Relaxed structures: SnGeSeTe

One point defect at a time was put into SnGeSeTe: Te-on-Se antisite; Te-on-Sn antisite. The perfect cell has 28 atoms. Its lattice was held, and the atoms relaxed.

A neutral Te-on-Se antisite in SnGeSeTe (R3m), 28-atom cell, relaxed in r2SCAN (VASP):
{"group": "R3", "cell": {"a": 11.127, "c": 22.06}, "sites": [["Ge", "3a", 0, 0, 0.0024], ["Ge", "9b", 0.0499, 0.2408, 0.6707], ["Ge", "9b", 0.1434, 0.7145, 0.004], ["Se", "9b", 0.046, 0.2363, 0.4291], ["Se", "9b", 0.1425, 0.7123, 0.7631], ["Sn", "3a", 0, 0, 0.4945], ["Sn", "9b", 0.0455, 0.2375, 0.1617], ["Sn", "9b", 0.1339, 0.7166, 0.4977], ["Te", "3a", 0, 0, 0.2708], ["Te", "3a", 0, 0, 0.7597], ["Te", "9b", 0.0503, 0.2376, 0.9362], ["Te", "9b", 0.1456, 0.7167, 0.2721]]}

A neutral Te-on-Se antisite in SnGeSeTe (R3m), 28-atom cell, relaxed in PBEsol (VASP):
{"group": "R3", "cell": {"a": 11.063, "c": 20.89}, "sites": [["Ge", "3a", 0, 0, 0.0077], ["Ge", "9b", 0.0513, 0.2443, 0.6749], ["Ge", "9b", 0.1433, 0.7139, 0.0087], ["Se", "9b", 0.0455, 0.2365, 0.4239], ["Se", "9b", 0.1426, 0.7129, 0.7576], ["Sn", "3a", 0, 0, 0.4978], ["Sn", "9b", 0.0464, 0.2375, 0.1644], ["Sn", "9b", 0.1345, 0.7171, 0.5008], ["Te", "3a", 0, 0, 0.2681], ["Te", "3a", 0, 0, 0.7567], ["Te", "9b", 0.0512, 0.2375, 0.9334], ["Te", "9b", 0.147, 0.7179, 0.2698]]}

A neutral Te-on-Sn antisite in SnGeSeTe (R3m), 28-atom cell, spin-polarized, relaxed in r2SCAN (VASP):
{"group": "R3", "cell": {"a": 11.127, "c": 22.06}, "sites": [["Ge", "3a", 0, 0, 0.5772], ["Ge", "9b", 0.0372, 0.2415, 0.2451], ["Ge", "9b", 0.1411, 0.7121, 0.5747], ["Se", "3a", 0, 0, 0.3353], ["Se", "9b", 0.0498, 0.257, 0.9945], ["Se", "9b", 0.1403, 0.7117, 0.3352], ["Sn", "9b", 0.0476, 0.2388, 0.7339], ["Sn", "9b", 0.1438, 0.7165, 0.0658], ["Te", "3a", 0, 0, 0.0713], ["Te", "3a", 0, 0, 0.8424], ["Te", "9b", 0.0513, 0.2385, 0.5099], ["Te", "9b", 0.1438, 0.7166, 0.8425]]}

A neutral Te-on-Sn antisite in SnGeSeTe (R3m), 28-atom cell, spin-polarized, relaxed in PBEsol (VASP) (doubtful):
{"group": "R3", "cell": {"a": 11.063, "c": 20.89}, "sites": [["Ge", "3a", 0, 0, 0.581], ["Ge", "9b", 0.0396, 0.2403, 0.2487], ["Ge", "9b", 0.1422, 0.7152, 0.5802], ["Se", "3a", 0, 0, 0.3289], ["Se", "9b", 0.0493, 0.2466, 0.9921], ["Se", "9b", 0.1423, 0.7143, 0.3293], ["Sn", "9b", 0.0496, 0.239, 0.7371], ["Sn", "9b", 0.1434, 0.7151, 0.0688], ["Te", "3a", 0, 0, 0.0761], ["Te", "3a", 0, 0, 0.84], ["Te", "9b", 0.049, 0.2377, 0.506], ["Te", "9b", 0.1424, 0.7152, 0.8395]]}
